Relaxed structures: Pb4SnTe5

In Pb4SnTe5, every Sn atom was replaced by Ge or Cd. Each began in the structure of Pb4SnTe5, and the atoms and the lattice relaxed within its symmetry.

Pb4SnTe5 (I4/mmm), relaxed in HSE06 (our DFT code):
{"group": "I4/mmm", "cell": {"a": 4.588, "c": 32.435}, "sites": [["Pb", "4e", 0, 0, 0.1995], ["Pb", "4e", 0, 0, 0.4004], ["Sn", "2a", 0, 0, 0], ["Te", "2b", 0, 0, 0.5], ["Te", "4e", 0, 0, 0.0983], ["Te", "4e", 0, 0, 0.2997]]}

Pb4SnTe5 (I4/mmm), relaxed in BLYP (VASP):
{"group": "I4/mmm", "cell": {"a": 4.749, "c": 33.586}, "sites": [["Pb", "4e", 0, 0, 0.1998], ["Pb", "4e", 0, 0, 0.4005], ["Sn", "2a", 0, 0, 0], ["Te", "2b", 0, 0, 0.5], ["Te", "4e", 0, 0, 0.0985], ["Te", "4e", 0, 0, 0.2998]]}

Pb4SnTe5 (I4/mmm), relaxed in optB88-vdW (CP2K):
{"group": "I4/mmm", "cell": {"a": 4.675, "c": 33.053}, "sites": [["Pb", "4e", 0, 0, 0.1994], ["Pb", "4e", 0, 0, 0.4003], ["Sn", "2a", 0, 0, 0], ["Te", "2b", 0, 0, 0.5], ["Te", "4e", 0, 0, 0.0985], ["Te", "4e", 0, 0, 0.2997]]}

Pb4GeTe5 (I4/mmm), unstable to distortion according to a learned potential, relaxed in PBEsol (our DFT code):
{"group": "I4/mmm", "cell": {"a": 4.494, "c": 31.7}, "sites": [["Ge", "2a", 0, 0, 0], ["Pb", "4e", 0, 0, 0.1976], ["Pb", "4e", 0, 0, 0.401], ["Te", "2b", 0, 0, 0.5], ["Te", "4e", 0, 0, 0.0938], ["Te", "4e", 0, 0, 0.2988]]}

Pb4GeTe5 (I4/mmm), unstable to distortion according to a learned potential, relaxed in r2SCAN (our DFT code):
{"group": "I4/mmm", "cell": {"a": 4.559, "c": 32.162}, "sites": [["Ge", "2a", 0, 0, 0], ["Pb", "4e", 0, 0, 0.1985], ["Pb", "4e", 0, 0, 0.4016], ["Te", "2b", 0, 0, 0.5], ["Te", "4e", 0, 0, 0.094], ["Te", "4e", 0, 0, 0.299]]}

Pb4GeTe5 (I4/mmm), unstable to distortion according to a learned potential, relaxed in optB88-vdW (CP2K):
{"group": "I4/mmm", "cell": {"a": 4.633, "c": 32.686}, "sites": [["Ge", "2a", 0, 0, 0], ["Pb", "4e", 0, 0, 0.1985], ["Pb", "4e", 0, 0, 0.4016], ["Te", "2b", 0, 0, 0.5], ["Te", "4e", 0, 0, 0.0944], ["Te", "4e", 0, 0, 0.2992]]}

Pb4CdTe5 (I4/mmm), unstable to distortion according to a learned potential, relaxed in BLYP (VASP):
{"group": "I4/mmm", "cell": {"a": 4.736, "c": 33.129}, "sites": [["Cd", "2a", 0, 0, 0], ["Pb", "4e", 0, 0, 0.1999], ["Pb", "4e", 0, 0, 0.4033], ["Te", "2b", 0, 0, 0.5], ["Te", "4e", 0, 0, 0.0939], ["Te", "4e", 0, 0, 0.2996]]}

Pb4CdTe5 (I4/mmm), unstable to distortion according to a learned potential, relaxed in optB88-vdW (CP2K):
{"group": "I4/mmm", "cell": {"a": 4.652, "c": 32.58}, "sites": [["Cd", "2a", 0, 0, 0], ["Pb", "4e", 0, 0, 0.1989], ["Pb", "4e", 0, 0, 0.4023], ["Te", "2b", 0, 0, 0.5], ["Te", "4e", 0, 0, 0.0938], ["Te", "4e", 0, 0, 0.2996]]}

Pb4GeTe5 (I4/mmm), held on the lattice of Pb4SnTe5, relaxed in HSE06 (our DFT code):
{"group": "I4/mmm", "cell": {"a": 4.588, "c": 32.436}, "sites": [["Ge", "2a", 0, 0, 0], ["Pb", "4e", 0, 0, 0.1993], ["Pb", "4e", 0, 0, 0.4023], ["Te", "2b", 0, 0, 0.5], ["Te", "4e", 0, 0, 0.0938], ["Te", "4e", 0, 0, 0.299]]}

Pb4GeTe5 (I4/mmm), held on the lattice of Pb4SnTe5, relaxed in PBEsol (our DFT code):
{"group": "I4/mmm", "cell": {"a": 4.536, "c": 32.062}, "sites": [["Ge", "2a", 0, 0, 0], ["Pb", "4e", 0, 0, 0.1982], ["Pb", "4e", 0, 0, 0.4014], ["Te", "2b", 0, 0, 0.5], ["Te", "4e", 0, 0, 0.0938], ["Te", "4e", 0, 0, 0.299]]}

Pb4GeTe5 (I4/mmm), held on the lattice of Pb4SnTe5, relaxed in r2SCAN (our DFT code):
{"group": "I4/mmm", "cell": {"a": 4.6, "c": 32.515}, "sites": [["Ge", "2a", 0, 0, 0], ["Pb", "4e", 0, 0, 0.1991], ["Pb", "4e", 0, 0, 0.4022], ["Te", "2b", 0, 0, 0.5], ["Te", "4e", 0, 0, 0.0939], ["Te", "4e", 0, 0, 0.2991]]}

Pb4GeTe5 (I4/mmm), held on the lattice of Pb4SnTe5, relaxed in optB88-vdW (CP2K):
{"group": "I4/mmm", "cell": {"a": 4.675, "c": 33.051}, "sites": [["Ge", "2a", 0, 0, 0], ["Pb", "4e", 0, 0, 0.199], ["Pb", "4e", 0, 0, 0.402], ["Te", "2b", 0, 0, 0.5], ["Te", "4e", 0, 0, 0.0943], ["Te", "4e", 0, 0, 0.2992]]}
